Relaxed structures: SiO2

A uniaxial stress strained SiO2 along [100]. Positive strain is tensile. The atoms and the rest of the lattice relaxed, so that the only stress is the imposed one.

SiO2 (C2/c), -0.75% uniaxial strain along [100], relaxed in r2SCAN (VASP):
{"group": "C2/c", "cell": {"a": 8.866, "b": 4.867, "c": 8.715, "beta": 112.73}, "sites": [["O", "4c", 0.25, 0.25, 0], ["O", "4e", 0, 0.0376, 0.75], ["O", "8f", 0.2018, 0.3738, 0.6903], ["Si", "8f", 0.188, 0.1355, 0.8134]]}

SiO2 (C2/c), -0.75% uniaxial strain along [100], relaxed in PBEsol (VASP):
{"group": "C2/c", "cell": {"a": 8.853, "b": 4.969, "c": 8.896, "beta": 111.89}, "sites": [["O", "4c", 0.25, 0.25, 0], ["O", "4e", 0, 0.0604, 0.75], ["O", "8f", 0.2014, 0.4067, 0.7004], ["Si", "8f", 0.188, 0.1583, 0.8131]]}

SiO2 (C2/c), -1.5% uniaxial strain along [100], relaxed in r2SCAN (VASP):
{"group": "C2/c", "cell": {"a": 8.799, "b": 4.881, "c": 8.751, "beta": 112.54}, "sites": [["O", "4c", 0.25, 0.25, 0], ["O", "4e", 0, 0.0373, 0.75], ["O", "8f", 0.1992, 0.3827, 0.6925], ["Si", "8f", 0.1882, 0.1401, 0.8135]]}

SiO2 (C2/c), -1.5% uniaxial strain along [100], relaxed in PBEsol (VASP):
{"group": "C2/c", "cell": {"a": 8.786, "b": 5.012, "c": 8.997, "beta": 111.26}, "sites": [["O", "4c", 0.25, 0.25, 0], ["O", "4e", 0, 0.0769, 0.75], ["O", "8f", 0.1995, 0.4371, 0.7104], ["Si", "8f", 0.1881, 0.1774, 0.8131]]}

SiO2 (C2/c), -2.25% uniaxial strain along [100], relaxed in r2SCAN (VASP):
{"group": "C2/c", "cell": {"a": 8.732, "b": 4.9, "c": 8.804, "beta": 112.26}, "sites": [["O", "4c", 0.25, 0.25, 0], ["O", "4e", 0, 0.0403, 0.75], ["O", "8f", 0.1967, 0.3956, 0.6961], ["Si", "8f", 0.1885, 0.1474, 0.8136]]}

SiO2 (C2/c), -2.25% uniaxial strain along [100], relaxed in PBEsol (VASP):
{"group": "C2/c", "cell": {"a": 8.719, "b": 5.032, "c": 9.047, "beta": 110.67}, "sites": [["O", "4c", 0.25, 0.25, 0], ["O", "4e", 0, 0.0879, 0.75], ["O", "8f", 0.1979, 0.4591, 0.7177], ["Si", "8f", 0.1883, 0.191, 0.8132]]}

SiO2 (C2/c), -2.25% uniaxial strain along [100], other dimensions held, relaxed in r2SCAN (VASP):
{"group": "C2/c", "cell": {"a": 8.732, "b": 4.858, "c": 8.659, "beta": 112.35}, "sites": [["O", "4c", 0.25, 0.25, 0], ["O", "4e", 0, 0.0238, 0.75], ["O", "8f", 0.1968, 0.3729, 0.6885], ["Si", "8f", 0.1884, 0.1317, 0.8137]]}

SiO2 (C2/c), -2.25% uniaxial strain along [100], other dimensions held, relaxed in PBEsol (VASP):
{"group": "C2/c", "cell": {"a": 8.719, "b": 4.969, "c": 8.862, "beta": 111.59}, "sites": [["O", "4c", 0.25, 0.25, 0], ["O", "4e", 0, 0.0495, 0.75], ["O", "8f", 0.1962, 0.4098, 0.7002], ["Si", "8f", 0.1885, 0.1573, 0.8132]]}
